Crystal record: NaHgP (P63mc)

NaHgP was derived from NaSnP (P63mc) by replacing Sn by Hg.

Our DFT code relaxed the cell in PBEsol, with our DFT code's soft PAW datasets, plane waves to 420 eV, Gaussian smearing of 0.1 eV. A copy was also relaxed with the machine-learned potential PET-MAD-S 1.6 and r2SCAN (our DFT code).

Computing times, on virtual CPUs of a shared Intel Xeon (Granite Rapids) server
Method | k-points | One run
PBEsol (our DFT code) | 12×12×4 | 84 s on 1 CPU
r2SCAN (our DFT code) | 12×12×4 | 43 s on 1 CPU
HSEsol (our DFT code) | 7×7×2 | 2.1 min on 2 CPUs
PET-MAD-S 1.6 | n/a | under 1 s on 1 CPU
One run is the wall time to compute the 6-atom cell from scratch, at fixed geometry with those k-points, plus any analysis of its bands, orbitals and charges, which differs between methods.

The cell's proportions changed by 39% as it relaxed. The formation energy's elemental references include orthorhombic P.

Hexagonal, P63mc (No. 186), with a = 4.327 Å, c = 9.349 Å
Na 2b (1/3, 2/3, 0.268)
P 2b (2/3, 1/3, 0.073)
Hg 2a (0, 0, 0.050)

Formation energy (eV/atom): PBEsol gives −0.204, PET-MAD-S 1.6 gives −0.244, r2SCAN gives −0.262
Volume per atom (Å³): PBEsol gives 25.27, PET-MAD-S 1.6 gives 25.42, r2SCAN gives 25.49
Bulk modulus (GPa): PBEsol gives 33, PET-MAD-S 1.6 gives 29, r2SCAN gives 33
Shear modulus (GPa): PBEsol gives 13, PET-MAD-S 1.6 gives 14, r2SCAN gives 14
Highest TO phonon at Γ (cm⁻¹): PBEsol gives 230, PET-MAD-S 1.6 gives 223, r2SCAN gives 219

It has no band gap in PBEsol. Local-orbital BLYP in the program SIESTA disagrees on the volume per atom, giving 28.06 Å³.

At 0 K, PBEsol finds no imaginary vibration at the zone centre.